YAuP (P-6m2)

YAuP was built from YCuP (P-6m2) by replacing Cu by Au.

We optimised the atoms and lattice with plane-wave PBEsol in our DFT code, keeping the symmetry. For comparison we relaxed it with the hybrid HSE06 (our DFT code).

Computing times, on virtual CPUs of a shared AMD EPYC server
Method | k-points | One run
PBEsol (our DFT code) | 11×11×10 | 18 s on 1 CPU
r2SCAN (our DFT code) | 11×11×10 | 31 s on 1 CPU
HISS (our DFT code) | 9×9×8 | 45 s on 2 CPUs
HSE06 (our DFT code) | 9×9×8 | 48 s on 2 CPUs
One run is the wall time to compute the 3-atom cell from scratch, at fixed geometry with those k-points, plus any analysis of its bands, orbitals and charges, which differs between methods.

The formation energy's elemental references include orthorhombic P. The plasma energy is the unscreened one, from the bands' slopes on the Fermi surface, which was sampled on a fine grid of its own, and not on the k-mesh. It is not the plasmon's energy, which is shifted by transitions between bands. Among metals that have been measured, Drude fits to optical data mostly come within 10% of such values for simple and noble metals. They are up to about 40% lower for transition metals and their compounds, and lower still for strongly correlated ones. The mean over directions is a root mean square. Spin-orbit coupling can matter with Au: in tests on metals with 5d elements, it lowered the plasma energy by 5% typically and 17% at most. The product ρλ of resistivity and mean free path follows from the Fermi surface alone, which was sampled on a fine grid of its own, and not on the k-mesh. It assumes one mean free path λ for all electrons, and gives neither ρ nor λ by itself. The smaller it is, the less resistivity a thin film's or wire's surfaces add. As a guide to real films it is rough: among metals that have been measured, fits to resistivity against thickness match it for some, and are larger for most, at times tenfold. The mean over directions is a harmonic one. Spin-orbit coupling can matter with Au: in tests on W and Pt, it raised ρλ by 10 to 25%. HSE06 tends to make a metal's bands too wide and its moments too large, so a GGA is often nearer to measurement.

The crystal is hexagonal (P-6m2). Its primitive cell in POSCAR format:
YAuP
1.0
4.1566 0 0
-2.0783 3.5998 0
0 0 3.8864
P Au Y
1 1 1
Direct
0.6667 0.3333 0.5
0.3333 0.6667 0.5
0 0 0

At 0 K, PBEsol finds an imaginary vibration in a supercell of 288 atoms, which may only come from too few k-points, though PBEsol in the program Quantum ESPRESSO finds no imaginary vibration at the zone centre.

Property | Method and value
Formation energy (eV/atom) | PBEsol gives −1.018, HSE06 gives −1.040
Volume per atom (Å³) | PBEsol gives 19.38, HSE06 gives 19.87
Drude plasma energy (mean over directions), in eV | PBEsol gives 4.28
Resistivity times mean free path, ρλ (mean over directions), in 10⁻¹⁶ Ω m² | PBEsol gives 14.0

It has no band gap in PBEsol, and the states at the Fermi level are mainly Y d. It has none in HISS or HSE06 either.